TaNb2Co2Al7 (Cm)

This crystal was built from TaNb2Ni2Al7 (Cm; itself made from NbAl3 by substitution) by replacing Ni by Co.

Structure relaxed by r2SCAN in the program VASP. Also run on that structure: WC (Quantum ESPRESSO). Relaxed separately: PBEsol (GPAW) and the machine-learned potential SevenNet-0.

Computing times, on virtual CPUs of a shared AMD EPYC server
Method | k-points | One run
r2SCAN (VASP) | 7×7×7 | not given
r2SCAN (GPAW) | 7×7×7 | 15 min on 8 CPUs
PBEsol (GPAW) | 7×7×7 | 3.8 min on 8 CPUs
WC (Quantum ESPRESSO) | 7×7×7 | not given
SCAN (VASP) | 7×7×7 | not given
SevenNet-0 | n/a | under 1 s on 1 CPU
One run is the wall time to compute the 12-atom cell from scratch, at fixed geometry with those k-points, plus any analysis of its bands, orbitals and charges, which differs between methods.

The properties listed below are for a state with no moment on Co. The density of states is a broadened average over interpolated bands, and can be 20% or more from the value at the Fermi level itself. A review of the runs doubts the density of states, as the average over energy may be far from the value at the Fermi level itself, and can even change the other way.

The crystal is monoclinic (Cm). Its primitive cell in extended XYZ format, in Å:
12
Lattice="-2.7031 0.4534 -6.7255 2.7031 0.4534 -6.7255 0 -4.8977 -0.0247" pbc="T T T"
Al 0 -2.306 -11.422
Al 1.34 -0.49 -4.483
Al 0 -4.414 -6.745
Al -1.345 -3.514 -8.988
Al 0 -1.68 -2.066
Al -1.34 -0.49 -4.483
Al 1.345 -3.514 -8.988
Co 1.311 -1.986 -6.763
Co -1.311 -1.986 -6.763
Nb 0 0.898 -13.443
Nb 0 -2.911 -4.542
Ta 0 -1.098 -8.895

Property | r2SCAN | PBEsol | SevenNet-0 | WC
Formation energy (eV/atom) | −0.234 | −0.239 | −0.321 | n/a
Volume per atom (Å³) | 14.84 | 14.79 | 15.18 | n/a
Bulk modulus (GPa) | n/a | n/a | 157 | n/a
Density of states within 0.4 eV of E_F (states/eV per atom) | 0.61 | 0.67 | n/a | 0.66

It has no band gap in r2SCAN, and the states at the Fermi level are mainly Co d and Nb d.

At 0 K, SevenNet-0 finds no imaginary vibration in a supercell of 24 atoms.